Crystal record: Sc3Te2Se2 (C2/m)

The starting structure is a calculated one from the Alexandria database (agm003305042).

Method
Structure relaxed by r2SCAN in our DFT code. Relaxed separately: the hybrid HSE06 (our DFT code), PBEsol (our DFT code) and the machine-learned potential PET-OMat-S.

Computing times, on virtual CPUs of a shared AMD EPYC server
Method | k-points | One run
r2SCAN (our DFT code) | 10×10×6 | 2.3 min on 1 CPU
PBEsol (our DFT code) | 10×10×6 | 80 s on 1 CPU
mBEEF (VASP) | 10×10×6 | not given
r2SCAN+rVV10 (our DFT code) | 10×10×6 | 55 s on 2 CPUs
HSE06 (our DFT code) | 8×8×5 | 58 s on 8 CPUs
PET-OMat-S | n/a | under 1 s on 1 CPU
One run is the wall time to compute the 7-atom cell from scratch, at fixed geometry with those k-points, plus any analysis of its bands, orbitals and charges, which differs between methods.

HSE06 tends to make a metal's bands too wide and its moments too large, so a GGA is often nearer to measurement. The density of states is a broadened average over interpolated bands, and can be 20% or more from the value at the Fermi level itself.

Properties
Property | r2SCAN | HSE06 | PBEsol | PET-OMat-S
Formation energy (eV/atom) | −1.706 | −1.680 | −1.508 | −1.468
Volume per atom (Å³) | 25.45 | 25.17 | 24.17 | 25.53
Bulk modulus (GPa) | 54 | n/a | 56 | 49
Density of states at E_F (states/eV per atom) | 0.34 | 0.26 | 0.32 | n/a
Shear modulus (GPa) | 36 | n/a | 36 | 33
Debye temperature from elasticity (K) | 297 | n/a | 297 | 284
Highest phonon at Γ (cm⁻¹) | n/a | n/a | 260 | 248

It has no band gap in r2SCAN, and the states at the Fermi level are mainly Sc d. It has none in HSE06 either.

Stability
At 0 K, PBEsol finds no imaginary vibration at the zone centre.

Structure
The crystal is monoclinic (C2/m). Its primitive cell in extended XYZ format, in Å:
7
Lattice="6.5401 -1.9636 0.0057 6.5401 1.9636 0.0057 -1.0959 0 6.9341" pbc="T T T"
Sc 0 0 0
Sc 2.385 0 5.271
Sc 9.599 0 1.674
Se 4.759 0 0.771
Se 7.225 0 6.174
Te 1.162 0 2.627
Te 10.823 0 4.318